Trigonal Hf2WC3 from first principles

This crystal was derived from Hf2NbC3 (P-3m1) by replacing Nb by W.

We optimised the atoms and lattice with plane-wave r2SCAN in our DFT code, keeping the symmetry. For comparison we relaxed it with PBEsol (our DFT code).

Computing times, on virtual CPUs of a shared AMD EPYC server
Method | k-points | One run
r2SCAN (our DFT code) | 13×13×5 | 38 s on 1 CPU
PBEsol (our DFT code) | 13×13×5 | 20 s on 1 CPU
OFR2 (VASP) | 13×13×5 | not given
LAK (VASP) | 13×13×5 | not given
HSE06 (our DFT code) | 11×11×4 | 44 s on 4 CPUs
RPA@r2SCAN (VASP) | n/a | not given
One run is the wall time to compute the 6-atom cell from scratch, at fixed geometry with those k-points, plus any analysis of its bands, orbitals and charges, which differs between methods. The RPA's time for a cell covers about twenty starts of its program, on the primitive cell and several k-meshes, which count as one run.

The formation energy's elemental references include diamond-cubic C. The plasma energy is the unscreened one, from the bands' slopes on the Fermi surface, which was sampled on a fine grid of its own, and not on the k-mesh. It is not the plasmon's energy, which is shifted by transitions between bands. Among metals that have been measured, Drude fits to optical data mostly come within 10% of such values for simple and noble metals. They are up to about 40% lower for transition metals and their compounds, and lower still for strongly correlated ones. The mean over directions is a root mean square. Spin-orbit coupling can matter with Hf and W: in tests on metals with 5d elements, it lowered the plasma energy by 5% typically and 17% at most. The product ρλ of resistivity and mean free path follows from the Fermi surface alone, which was sampled on a fine grid of its own, and not on the k-mesh. It assumes one mean free path λ for all electrons, and gives neither ρ nor λ by itself. The smaller it is, the less resistivity a thin film's or wire's surfaces add. As a guide to real films it is rough: among metals that have been measured, fits to resistivity against thickness match it for some, and are larger for most, at times tenfold. The mean over directions is a harmonic one. Spin-orbit coupling can matter with Hf and W: in tests on W and Pt, it raised ρλ by 10 to 25%.

Trigonal, P-3m1 (No. 164), with a = 3.209 Å, c = 7.840 Å
C 1b (0, 0, 1/2), 2d (2/3, 1/3, 0.155)
W 1a (0, 0, 0)
Hf 2d (1/3, 2/3, 0.327)

Method | Formation energy (eV/atom) | Volume per atom (Å³) | Drude plasma energy (mean over directions), in eV | Resistivity times mean free path, ρλ (mean over directions), in 10⁻¹⁶ Ω m²
r2SCAN | −0.756 | 11.65 | 3.52 | 21.1
PBEsol | −0.682 | 11.44 | 3.76 | 18.5

It has no band gap in r2SCAN, and the states at the Fermi level are mainly W d, C p and Hf d. It has none in HSE06 either.

At 0 K, PBEsol finds an imaginary vibration in a supercell of 300 atoms, which may only come from too few k-points. The RPA's numerical error is about 5 meV per atom in a crystal with a clear gap and 15 in one without, or at times three times that, so it doesn't resolve smaller differences. In RPA@r2SCAN (VASP), at the r2SCAN geometry, this crystal's formation energy from the elements is −0.705 eV/atom.